Relaxed structures: InAlO3

Biaxial strain was applied to InAlO3 in the (10-10) plane. Positive strain is tensile. The atoms and the rest of the lattice relaxed, so that the only stress is the imposed one.

InAlO3 (R32), -1.2% biaxial strain in the (10-10) plane, relaxed in PBE (GPAW):
{"group": "C2", "cell": {"a": 9.164, "b": 5.175, "c": 5.46, "beta": 123.84}, "sites": [["Al", "4c", 0.1044, 0, 0.3102], ["In", "4c", 0.1095, 0.4982, 0.8245], ["O", "2a", 0, 0.2724, 0], ["O", "2b", 0, 0.1632, 0.5], ["O", "4c", 0.1348, 0.8649, 0.0001], ["O", "4c", 0.1691, 0.669, 0.5014]]}

InAlO3 (R32), -2.4% biaxial strain in the (10-10) plane, relaxed in PBE (GPAW):
{"group": "C2", "cell": {"a": 9.263, "b": 5.112, "c": 5.424, "beta": 124.31}, "sites": [["Al", "4c", 0.1057, 0.0002, 0.3112], ["In", "4c", 0.1117, 0.4962, 0.827], ["O", "2a", 0, 0.2742, 0], ["O", "2b", 0, 0.1634, 0.5], ["O", "4c", 0.1341, 0.8653, 0], ["O", "4c", 0.1698, 0.6694, 0.5033]]}

InAlO3 (R32), -3.6% biaxial strain in the (10-10) plane, relaxed in PBE (GPAW):
{"group": "C2", "cell": {"a": 9.368, "b": 5.049, "c": 5.39, "beta": 124.8}, "sites": [["Al", "4c", 0.1069, 0.0006, 0.3123], ["In", "4c", 0.1142, 0.494, 0.8298], ["O", "2a", 0, 0.2763, 0], ["O", "2b", 0, 0.1632, 0.5], ["O", "4c", 0.1333, 0.8657, 0.9998], ["O", "4c", 0.1707, 0.6699, 0.5056]]}

InAlO3 (R32), -3.6% biaxial strain in the (10-10) plane, other dimensions held, relaxed in PBE (GPAW):
{"group": "C2", "cell": {"a": 9.072, "b": 5.049, "c": 5.36, "beta": 124.34}, "sites": [["Al", "4c", 0.1052, 0.0005, 0.3117], ["In", "4c", 0.1109, 0.4972, 0.8264], ["O", "2a", 0, 0.2743, 0], ["O", "2b", 0, 0.1612, 0.5], ["O", "4c", 0.1342, 0.8657, 0.0005], ["O", "4c", 0.1694, 0.6688, 0.5021]]}
